Relaxed structures: BaCuNiAs2

Films of BaCuNiAs2 with (100) faces were cut to different thicknesses. Each has the bulk's composition, and bare surfaces. The in-plane lattice was held at the bulk's, and all atoms relaxed.

The (100) surface of BaCuNiAs2 (I-4m2), 4.2 Å film, relaxed in PBE (GPAW):
10
Lattice="11.7253 0 0 0 4.2094 0 0 0 15.1046" pbc="T T F"
As 9.337 2.105 5.407
Cu 8.543 0 6.161
As 2.604 2.105 6.547
Ba 11.646 0 6.982
Ni 3.044 0 7.432
Ni 8.907 2.105 7.673
Ba 5.784 2.105 8.123
As 8.467 0 8.557
Cu 2.681 2.105 8.944
As 3.475 0 9.698
